Trigonal EuAl2Ge2O8 from first principles

The starting structure is that of BaAl2Si2O8 (P-3), with Ba replaced by Eu, and Si replaced by Ge.

VASP relaxed the atoms and the lattice in PBE+U, with PBE PAW potentials (O, Al, Ge_d, Eu), a 520 eV cutoff, Gaussian smearing of 0.05 eV, U = 6 eV on Eu f and 5×5×3 k-points along the computed cell's own vectors. The spins are collinear and spin–orbit coupling is left out, so no moment has an orbital part. An atom's moment is the part within a sphere round it, so the atoms' moments needn't add up to the cell's. In a test, a search of spin orders like the one below ended with antiparallel spins for three in four known antiferromagnets, and with parallel ones for seven in eight ferromagnets.

Computing times, on virtual CPUs of a shared server
Method | k-points | Work | Runs | Total CPU time
PBE+U (VASP) | 5×5×3 | 1 cell of 13 atoms, relaxed | 7 | 6.1 h
A total includes any relaxation, mostly from another method's geometry, and further runs for band edges, spin states, other properties or references, whose cells and meshes can differ.

The PBE+U formation energy is against the pure elements, each relaxed by the same method. It includes the fitted corrections of Wang et al. (2021) that the Materials Project uses: −0.687 eV for each O. In a test on known compounds, such values lay typically 0.05 eV per atom from measured enthalpies, and over 0.18 in one case of ten. It doesn't show whether the crystal is stable against other compounds.

The crystal is trigonal (P-3). Its 13-atom cell in extended XYZ format, in Å:
13
Lattice="5.3696 0 0 -2.6848 4.6502 0 0 0 7.8839" pbc="T T T"
O 2.685 1.55 3.938
O 0 3.1 3.946
O 3.263 0 6.327
O 1.053 1.825 6.327
O 3.738 2.826 6.327
O -0.578 4.65 1.557
O 1.631 2.826 1.557
O -1.053 1.825 1.557
Al 2.685 1.55 5.653
Al 0 3.1 2.23
Ge 2.685 1.55 2.223
Ge 0 3.1 5.661
Eu 0 0 0

Spin moments in μB, in the same order of atoms:
PBE+U: 0.00 0.00 −0.01 −0.01 −0.01 −0.01 −0.01 −0.01 0.00 0.00 0.00 0.00 6.74

Property | Method and value
Net spin moment of the 13-atom cell | PBE+U gives 7.00 μB
Formation energy | PBE+U gives −2.872 eV/atom
Volume | PBE+U gives 15.14 Å³ per atom

In PBE+U the state given has parallel spins, and a gap at the computed k-points. Its spins started with sizes of 7 μB on Eu. The crystal was first relaxed from a start with parallel spins, and two other patterns of signs were then tried at that geometry. The first state is the one given. The nearest other had antiparallel spins that cancel, and lay within 1 meV per atom of Eu of it, above or below. So small a difference leaves the true order open. The relaxation kept the symmetry of the atoms and their starting spins. Any distortions of under 0.02 Å were then averaged out.